Relaxed structures: Au2PbP2

In Au2PbP2, every Au atom was replaced by In or Hg. Each began in the structure of Au2PbP2, and the atoms and the lattice relaxed within its symmetry.

In2PbP2 (Cmcm), held on the lattice of Au2PbP2, relaxed in PBEsol (VASP):
{"group": "Cmcm", "cell": {"a": 3.246, "b": 11.373, "c": 11.183}, "sites": [["In", "4a", 0, 0, 0], ["In", "4c", 0, 0.3678, 0.75], ["P", "8f", 0, 0.2219, 0.5609], ["Pb", "4c", 0, 0.3843, 0.25]]}
